Relaxed structures: Sc2BC2

Films of Sc2BC2 with (110) faces were cut to different thicknesses. Each has the bulk's composition, and bare surfaces. The in-plane lattice was held at the bulk's, and all atoms relaxed.

Sc2BC2 (I4/mmm), relaxed in PBE (GPAW):
{"group": "I4/mmm", "cell": {"a": 3.33, "c": 10.673}, "sites": [["B", "2a", 0, 0, 0], ["C", "4e", 0, 0, 0.139], ["Sc", "4e", 0, 0, 0.3478]]}

The (110) surface of Sc2BC2 (I4/mmm), 4.7 Å film, relaxed in PBE (GPAW):
10
Lattice="4.7096 0 0 -2.3548 5.336 0 0 0 15.3618" pbc="T T F"
B 2.355 0 6.481
C 2.355 1.486 6.492
C 0 3.85 6.492
Sc 0 1.659 6.559
Sc 2.355 3.677 6.559
Sc 2.355 1.659 8.802
Sc 0 3.677 8.802
B 0 0 8.881
C 0 1.486 8.87
C 2.355 3.85 8.87

The (110) surface of Sc2BC2 (I4/mmm), 9.4 Å film, relaxed in PBE (GPAW):
20
Lattice="4.7096 0 0 -2.3548 5.336 0 0 0 20.0853" pbc="T T F"
B 2.355 0 6.454
C 2.355 1.479 6.479
C 0 3.857 6.479
Sc 0 1.669 6.585
Sc 2.355 3.667 6.585
C 0 1.492 8.848
C 2.355 3.844 8.848
B 0 0 8.872
Sc 2.355 1.618 8.885
Sc 0 3.718 8.885
B 2.355 0 11.214
C 2.355 1.492 11.237
Sc 0 1.618 11.2
Sc 2.355 3.718 11.2
C 0 3.844 11.237
Sc 2.355 1.669 13.5
Sc 0 3.667 13.5
B 0 0 13.631
C 0 1.479 13.606
C 2.355 3.857 13.606
